Relaxed structures: MgZn3O4

Biaxial strain was applied to MgZn3O4 in the (0001) plane. Positive strain is tensile. The atoms and the rest of the lattice relaxed, so that the only stress is the imposed one.

MgZn3O4 (P3m1), -2.4% biaxial strain in the (0001) plane, relaxed in PBEsol (VASP):
{"group": "P3m1", "cell": {"a": 3.173, "c": 21.231}, "sites": [["Mg", "1b", "1/3", "2/3", 0.0001], ["Mg", "1c", "2/3", "1/3", 0.3747], ["O", "1b", "1/3", "2/3", 0.0929], ["O", "1b", "1/3", "2/3", 0.3444], ["O", "1b", "1/3", "2/3", 0.5936], ["O", "1b", "1/3", "2/3", 0.8444], ["O", "1c", "2/3", "1/3", 0.219], ["O", "1c", "2/3", "1/3", 0.4675], ["O", "1c", "2/3", "1/3", 0.719], ["O", "1c", "2/3", "1/3", 0.9699], ["Zn", "1b", "1/3", "2/3", 0.252], ["Zn", "1b", "1/3", "2/3", 0.501], ["Zn", "1b", "1/3", "2/3", 0.7518], ["Zn", "1c", "2/3", "1/3", 0.1264], ["Zn", "1c", "2/3", "1/3", 0.6264], ["Zn", "1c", "2/3", "1/3", 0.8774]]}

MgZn3O4 (P3m1), -1.2% biaxial strain in the (0001) plane, relaxed in PBEsol (VASP):
{"group": "P3m1", "cell": {"a": 3.212, "c": 20.988}, "sites": [["Mg", "1b", "1/3", "2/3", 0.9995], ["Mg", "1c", "2/3", "1/3", 0.3741], ["O", "1b", "1/3", "2/3", 0.0937], ["O", "1b", "1/3", "2/3", 0.3451], ["O", "1b", "1/3", "2/3", 0.5944], ["O", "1b", "1/3", "2/3", 0.8452], ["O", "1c", "2/3", "1/3", 0.2198], ["O", "1c", "2/3", "1/3", 0.4683], ["O", "1c", "2/3", "1/3", 0.7198], ["O", "1c", "2/3", "1/3", 0.9705], ["Zn", "1b", "1/3", "2/3", 0.2512], ["Zn", "1b", "1/3", "2/3", 0.5003], ["Zn", "1b", "1/3", "2/3", 0.751], ["Zn", "1c", "2/3", "1/3", 0.1257], ["Zn", "1c", "2/3", "1/3", 0.6256], ["Zn", "1c", "2/3", "1/3", 0.8766]]}

MgZn3O4 (P3m1), +1.2% biaxial strain in the (0001) plane, relaxed in PBEsol (VASP):
{"group": "P3m1", "cell": {"a": 3.29, "c": 20.46}, "sites": [["Mg", "1b", "1/3", "2/3", 0.998], ["Mg", "1c", "2/3", "1/3", 0.3726], ["O", "1b", "1/3", "2/3", 0.0953], ["O", "1b", "1/3", "2/3", 0.3465], ["O", "1b", "1/3", "2/3", 0.5961], ["O", "1b", "1/3", "2/3", 0.8469], ["O", "1c", "2/3", "1/3", 0.2215], ["O", "1c", "2/3", "1/3", 0.4699], ["O", "1c", "2/3", "1/3", 0.7215], ["O", "1c", "2/3", "1/3", 0.9719], ["Zn", "1b", "1/3", "2/3", 0.2495], ["Zn", "1b", "1/3", "2/3", 0.4987], ["Zn", "1b", "1/3", "2/3", 0.7494], ["Zn", "1c", "2/3", "1/3", 0.1241], ["Zn", "1c", "2/3", "1/3", 0.624], ["Zn", "1c", "2/3", "1/3", 0.8749]]}

MgZn3O4 (P3m1), +2.4% biaxial strain in the (0001) plane, relaxed in PBEsol (VASP):
{"group": "P3m1", "cell": {"a": 3.329, "c": 20.155}, "sites": [["Mg", "1b", "1/3", "2/3", 0.9972], ["Mg", "1c", "2/3", "1/3", 0.3716], ["O", "1b", "1/3", "2/3", 0.0963], ["O", "1b", "1/3", "2/3", 0.3473], ["O", "1b", "1/3", "2/3", 0.597], ["O", "1b", "1/3", "2/3", 0.848], ["O", "1c", "2/3", "1/3", 0.2225], ["O", "1c", "2/3", "1/3", 0.4707], ["O", "1c", "2/3", "1/3", 0.7225], ["O", "1c", "2/3", "1/3", 0.9728], ["Zn", "1b", "1/3", "2/3", 0.2485], ["Zn", "1b", "1/3", "2/3", 0.4977], ["Zn", "1b", "1/3", "2/3", 0.7485], ["Zn", "1c", "2/3", "1/3", 0.1232], ["Zn", "1c", "2/3", "1/3", 0.623], ["Zn", "1c", "2/3", "1/3", 0.874]]}

MgZn3O4 (P3m1), +2.4% biaxial strain in the (0001) plane, other dimensions held, relaxed in PBEsol (VASP):
{"group": "P3m1", "cell": {"a": 3.329, "c": 20.73}, "sites": [["Mg", "1b", "1/3", "2/3", 0.998], ["Mg", "1c", "2/3", "1/3", 0.3727], ["O", "1b", "1/3", "2/3", 0.0953], ["O", "1b", "1/3", "2/3", 0.3462], ["O", "1b", "1/3", "2/3", 0.596], ["O", "1b", "1/3", "2/3", 0.8466], ["O", "1c", "2/3", "1/3", 0.2214], ["O", "1c", "2/3", "1/3", 0.47], ["O", "1c", "2/3", "1/3", 0.7213], ["O", "1c", "2/3", "1/3", 0.9715], ["Zn", "1b", "1/3", "2/3", 0.2496], ["Zn", "1b", "1/3", "2/3", 0.499], ["Zn", "1b", "1/3", "2/3", 0.7495], ["Zn", "1c", "2/3", "1/3", 0.1243], ["Zn", "1c", "2/3", "1/3", 0.6242], ["Zn", "1c", "2/3", "1/3", 0.8749]]}
